Relaxed structures: Li3TaO4

In Li3TaO4, one Li atom in 12 (site 1 of 3) was replaced by Ni or Pd. All runs used one cell of 32 atoms, in which the atoms and the lattice relaxed.

Li3TaO4 (C2/c), relaxed in r2SCAN+rVV10:
{"group": "C2/c", "cell": {"a": 8.443, "b": 8.458, "c": 9.253, "beta": 117.09}, "sites": [["Li", "8f", 0.0419, 0.1029, 0.6251], ["Li", "8f", 0.1812, 0.3768, 0.8641], ["Li", "8f", 0.1862, 0.1181, 0.3857], ["O", "8f", 0.0583, 0.3899, 0.6132], ["O", "8f", 0.0608, 0.1362, 0.1185], ["O", "8f", 0.1666, 0.376, 0.3632], ["O", "8f", 0.195, 0.1253, 0.8684], ["Ta", "8f", 0.0797, 0.3581, 0.1248]]}

Li3TaO4 (C2/c), relaxed in HISS:
{"group": "C2/c", "cell": {"a": 8.478, "b": 8.485, "c": 9.245, "beta": 117.18}, "sites": [["Li", "8f", 0.0383, 0.0995, 0.625], ["Li", "8f", 0.1809, 0.3758, 0.8629], ["Li", "8f", 0.1866, 0.1183, 0.3872], ["O", "8f", 0.0574, 0.3924, 0.6121], ["O", "8f", 0.0604, 0.1388, 0.1168], ["O", "8f", 0.1634, 0.3756, 0.3621], ["O", "8f", 0.1966, 0.1248, 0.8668], ["Ta", "8f", 0.0793, 0.3589, 0.1249]]}

Ni substituting for Li (site 1 of 3) in Li3TaO4 (C2/c), 1 in 12, spin-polarized, relaxed in HSE06:
32
Lattice="4.1861 -4.4216 -0.0304 4.1796 4.4146 0.0108 -4.1687 0.0448 8.1835" pbc="T T T"
O 4.199 -3.148 0.93
O 4.181 0.911 0.921
Ta 4.3 -1.264 0.989
Li 6.314 1.032 0.951
Li 4.007 3.517 1.047
O 2.21 -1.094 1.144
O 6.17 -1.085 1.062
Li 2.062 1.029 1.138
Li 4.168 1.072 2.904
O 2.084 -3.192 3.014
O 0.108 -1.095 3.021
O 4.063 -1.101 2.968
Ta 1.972 -1.278 3.135
O 2.084 0.898 3.149
Li -0.001 1.024 3.101
Li 2.257 3.585 3.09
Ni 2.022 -3.27 5.011
Li 4.331 -0.966 5.014
O 2.117 3.115 5.037
O 2.119 -0.829 5.057
Ta 2.25 1.25 5.081
Li -0.046 -1.012 5.215
O 0.106 1.117 5.199
O 4.123 1.123 5.163
Li 2.103 -1.009 7.071
O -2.018 1.119 7.128
O 1.959 1.115 7.055
Li 0.203 -3.538 7.154
Li -2.127 -1.015 7.205
O -0.032 -0.872 7.244
Ta -0.13 1.292 7.181
O -0.008 3.173 7.242

Ni substituting for Li (site 1 of 3) in Li3TaO4 (C2/c), 1 in 12, spin-polarized, relaxed in PBEsol:
32
Lattice="4.1483 -4.408 -0.0511 4.1409 4.4001 0.0178 -4.1439 0.0709 8.1804" pbc="T T T"
O 4.154 -3.151 0.925
O 4.127 0.923 0.907
Li 6.248 1.03 0.945
Ta 4.242 -1.26 0.976
O 6.123 -1.084 1.037
O 2.162 -1.105 1.141
Li 2.039 1.033 1.138
Li 4.017 3.46 1.057
Li 4.13 1.075 2.902
O 2.065 -3.214 3.02
O 0.094 -1.095 3.039
O 4.041 -1.082 2.967
O 2.068 0.916 3.14
Li -0.002 1.003 3.087
Li 2.203 3.566 3.089
Ta 1.965 -1.283 3.166
Ni 2.036 -3.22 4.983
Li 4.282 -0.934 5.021
O 2.095 -0.792 5.083
O 4.125 1.156 5.132
Ta 2.24 1.28 5.064
O 2.086 3.155 5.059
Li -0.04 -0.981 5.195
O 0.082 1.136 5.163
O 1.944 1.141 7.046
Li 0.145 -3.493 7.142
Li 2.062 -0.976 7.074
O -2.052 1.14 7.09
Li -2.127 -0.997 7.174
O -0.054 -0.849 7.222
Ta -0.152 1.313 7.151
O -0.025 3.2 7.22

Ni substituting for Li (site 1 of 3) in Li3TaO4 (C2/c), 1 in 12, spin-polarized, relaxed in r2SCAN:
32
Lattice="4.16 -4.4023 -0.0451 4.157 4.3984 0.0222 -4.1475 0.0672 8.2012" pbc="T T T"
O 4.176 -3.153 0.931
O 4.143 0.927 0.921
Ta 4.26 -1.266 0.985
O 6.138 -1.083 1.048
Li 6.274 1.026 0.962
O 2.18 -1.101 1.15
Li 4.031 3.484 1.066
Li 2.049 1.025 1.153
Li 4.142 1.07 2.904
O 2.073 -3.215 3
O 0.103 -1.092 3.047
O 4.05 -1.089 2.978
Li 0.002 0.998 3.1
Li 2.226 3.549 3.087
Ta 1.97 -1.288 3.179
O 2.075 0.926 3.16
Ni 2.023 -3.261 4.964
Li 4.288 -0.944 5.04
O 2.104 -0.786 5.098
Ta 2.246 1.285 5.084
O 2.102 3.162 5.078
Li -0.03 -0.977 5.229
O 0.085 1.143 5.198
O 4.127 1.151 5.156
Li 2.081 -0.971 7.094
O -2.025 1.149 7.105
O 1.956 1.149 7.07
Li 0.171 -3.491 7.158
Li -2.12 -0.989 7.208
Ta -0.135 1.322 7.196
O -0.04 -0.851 7.255
O -0.011 3.206 7.251

Ni substituting for Li (site 1 of 3) in Li3TaO4 (C2/c), 1 in 12, spin-polarized, relaxed in r2SCAN+rVV10:
32
Lattice="4.1461 -4.3661 -0.048 4.1442 4.3633 0.0216 -4.1377 0.0685 8.1856" pbc="T T T"
O 4.159 -3.143 0.93
O 4.131 0.926 0.921
Ta 4.245 -1.257 0.982
O 6.124 -1.085 1.038
Li 6.255 1.017 0.957
O 2.168 -1.094 1.142
Li 2.046 1.025 1.145
Li 4.028 3.461 1.062
Li 4.126 1.068 2.9
O 2.066 -3.204 2.98
O 0.096 -1.09 3.046
O 4.04 -1.082 2.975
O 2.066 0.93 3.149
Li -0.003 0.985 3.09
Li 2.217 3.505 3.071
Ta 1.963 -1.281 3.174
Ni 2.016 -3.255 4.941
Li 4.264 -0.934 5.034
O 2.095 -0.778 5.095
O 4.116 1.151 5.139
Ta 2.236 1.284 5.074
O 2.093 3.163 5.076
Li -0.022 -0.976 5.219
O 0.08 1.142 5.183
Li 0.158 -3.454 7.142
Li 2.07 -0.966 7.083
O 1.952 1.15 7.059
O -2.028 1.151 7.096
Li -2.12 -0.976 7.198
O -0.043 -0.848 7.235
Ta -0.139 1.317 7.18
O -0.014 3.199 7.231

Ni substituting for Li (site 1 of 3) in Li3TaO4 (C2/c), 1 in 12, spin-polarized, relaxed in HISS:
32
Lattice="4.1922 -4.3977 -0.0232 4.1838 4.3889 0.0012 -4.1762 0.03 8.1631" pbc="T T T"
O 4.202 -3.13 0.931
O 4.196 0.896 0.916
Li 6.328 1.021 0.941
Ta 4.314 -1.253 0.989
Li 3.992 3.516 1.029
O 2.224 -1.087 1.135
O 6.175 -1.087 1.061
Li 2.068 1.038 1.125
Li 4.173 1.075 2.903
O 2.086 -3.16 3.018
O 0.11 -1.095 3.005
O 4.06 -1.1 2.954
Ta 1.97 -1.26 3.102
O 2.082 0.886 3.137
Li -0.016 1.021 3.098
Li 2.271 3.562 3.078
Ni 2.005 -3.293 5.032
Li 4.334 -0.969 4.995
O 2.125 -0.843 5.023
O 2.119 3.085 5.015
Ta 2.243 1.229 5.072
Li -0.042 -1.04 5.204
O 0.118 1.093 5.191
O 4.107 1.106 5.153
Li 2.108 -1.033 7.043
O 1.952 1.097 7.035
Li 0.208 -3.539 7.143
O -2.01 1.1 7.127
Li -2.137 -1.018 7.199
O -0.028 -0.88 7.227
Ta -0.13 1.264 7.16
O -0.012 3.139 7.217

Pd substituting for Li (site 1 of 3) in Li3TaO4 (C2/c), 1 in 12, spin-polarized, relaxed in HSE06:
32
Lattice="4.2459 -4.5135 -0.0029 4.2303 4.4977 -0.0059 -4.2132 0.0064 8.182" pbc="T T T"
O 4.255 -3.164 0.946
O 4.271 0.908 0.931
Li 6.399 1.038 0.94
Ta 4.375 -1.28 0.999
Li 3.995 3.553 1.03
O 2.272 -1.078 1.132
O 6.245 -1.097 1.084
Li 2.078 1.023 1.125
O 2.108 -3.185 2.931
Li 4.236 1.076 2.891
O 0.123 -1.107 2.998
O 4.107 -1.119 2.972
Ta 1.995 -1.276 3.094
O 2.112 0.892 3.132
Li 0.008 1.056 3.05
Li 2.309 3.606 3.077
Li 4.392 -1.012 5.012
O 2.137 -0.842 5.023
O 2.136 3.078 4.999
Pd 2.111 -3.385 5.08
Ta 2.26 1.222 5.086
Li -0.048 -1.082 5.225
O 0.159 1.072 5.219
O 4.123 1.085 5.208
Li 2.155 -1.027 7.077
O 1.974 1.092 7.073
Li 0.233 -3.635 7.199
Ta -0.12 1.259 7.204
O -0.024 3.146 7.246
Li -2.146 -1.087 7.263
O -0.005 -0.921 7.252
O -2.015 1.044 7.273

Pd substituting for Li (site 1 of 3) in Li3TaO4 (C2/c), 1 in 12, spin-polarized, relaxed in PBEsol:
32
Lattice="4.2324 -4.4797 -0.0311 4.2176 4.4647 0.0051 -4.2168 0.0416 8.1577" pbc="T T T"
O 4.232 -3.163 0.932
O 4.237 0.919 0.914
Li 6.369 1.042 0.917
Ta 4.341 -1.271 0.982
O 6.224 -1.099 1.05
Li 4.031 3.5 1.04
O 2.241 -1.086 1.127
Li 2.073 1.038 1.121
O 2.106 -3.212 2.906
Li 4.209 1.09 2.884
O 0.121 -1.112 3.013
O 4.101 -1.105 2.966
Li 0.017 1.035 3.044
Ta 2.002 -1.284 3.118
O 2.112 0.902 3.114
Li 2.269 3.615 3.068
Pd 2.124 -3.307 5.026
Li 4.369 -0.972 5.007
O 2.126 -0.8 5.041
O 2.116 3.122 5.008
Ta 2.258 1.256 5.059
Li -0.044 -1.055 5.182
O 0.157 1.097 5.162
O 4.133 1.125 5.168
O 1.959 1.128 7.049
Li 2.119 -1.004 7.062
Ta -0.15 1.285 7.147
Li 0.184 -3.584 7.157
Li -2.161 -1.068 7.208
O -0.042 -0.881 7.205
O -2.063 1.096 7.23
O -0.036 3.179 7.2

Pd substituting for Li (site 1 of 3) in Li3TaO4 (C2/c), 1 in 12, spin-polarized, relaxed in r2SCAN:
32
Lattice="4.2405 -4.4902 -0.016 4.2274 4.4769 0.0027 -4.2135 0.0249 8.1837" pbc="T T T"
O 4.248 -3.173 0.944
O 4.256 0.917 0.929
Li 6.388 1.035 0.931
Ta 4.361 -1.284 0.993
Li 4.028 3.546 1.042
O 2.256 -1.08 1.135
O 6.239 -1.101 1.068
Li 2.082 1.028 1.127
O 2.105 -3.206 2.905
Li 4.219 1.083 2.891
O 0.122 -1.109 3.018
O 4.109 -1.118 2.978
Ta 1.999 -1.288 3.117
O 2.114 0.904 3.132
Li 0.017 1.038 3.057
Li 2.285 3.6 3.076
Pd 2.115 -3.344 5.043
Li 4.381 -0.99 5.024
O 2.132 -0.817 5.045
O 2.129 3.107 5.025
Ta 2.262 1.244 5.082
Li -0.042 -1.062 5.219
O 0.155 1.091 5.208
O 4.132 1.107 5.195
Li 2.139 -1.012 7.085
O 1.975 1.114 7.078
Li 0.209 -3.606 7.186
Li -2.146 -1.07 7.247
O -0.02 -0.904 7.246
Ta -0.127 1.283 7.2
O -0.023 3.174 7.237
O -2.031 1.079 7.261

Pd substituting for Li (site 1 of 3) in Li3TaO4 (C2/c), 1 in 12, spin-polarized, relaxed in r2SCAN+rVV10:
32
Lattice="4.2273 -4.4541 -0.0212 4.2156 4.4422 0.0036 -4.2052 0.0298 8.1629" pbc="T T T"
O 4.232 -3.166 0.941
O 4.242 0.914 0.928
Li 6.369 1.027 0.922
Ta 4.345 -1.277 0.988
Li 4.031 3.536 1.039
O 2.243 -1.076 1.128
O 6.223 -1.103 1.056
Li 2.081 1.034 1.123
O 2.098 -3.2 2.885
Li 4.202 1.084 2.886
O 0.115 -1.108 3.017
O 4.099 -1.115 2.973
Ta 1.993 -1.284 3.111
O 2.108 0.905 3.12
Li 0.013 1.026 3.051
Li 2.273 3.57 3.062
Pd 2.11 -3.316 5.018
Li 4.362 -0.98 5.014
O 2.123 -0.809 5.041
O 2.119 3.105 5.021
Ta 2.255 1.243 5.069
Li -0.038 -1.057 5.201
O 0.153 1.094 5.187
O 4.125 1.112 5.174
Li 2.126 -1.011 7.07
O 1.971 1.116 7.064
Li 0.195 -3.577 7.162
Li -2.146 -1.057 7.224
O -0.028 -0.896 7.22
O -2.035 1.093 7.242
Ta -0.131 1.283 7.178
O -0.022 3.173 7.211

Pd substituting for Li (site 1 of 3) in Li3TaO4 (C2/c), 1 in 12, spin-polarized, relaxed in HISS:
32
Lattice="4.2504 -4.4755 0.0052 4.2332 4.4584 -0.0124 -4.2155 -0.0062 8.1781" pbc="T T T"
O 4.255 -3.15 0.95
O 4.287 0.89 0.932
Li 6.404 1.031 0.947
Ta 4.382 -1.27 1.002
Li 3.988 3.582 1.015
O 2.284 -1.069 1.126
O 6.247 -1.107 1.086
Li 2.085 1.048 1.119
O 2.11 -3.151 2.943
Li 4.24 1.088 2.89
O 0.124 -1.105 2.986
O 4.102 -1.123 2.963
Ta 1.992 -1.253 3.068
O 2.11 0.883 3.132
Li -0.012 1.051 3.055
Li 2.323 3.542 3.065
Li 4.393 -1.023 5.001
O 2.14 -0.857 5.002
O 2.14 3.042 4.989
Pd 2.103 -3.398 5.098
Ta 2.255 1.194 5.092
Li -0.042 -1.114 5.231
O 0.166 1.058 5.23
O 4.112 1.072 5.206
Li 2.161 -1.059 7.078
O 1.974 1.074 7.07
Li 0.237 -3.635 7.2
Ta -0.11 1.235 7.206
O -0.016 3.117 7.243
Li -2.149 -1.082 7.272
O 0.001 -0.924 7.255
O -1.998 1.042 7.281
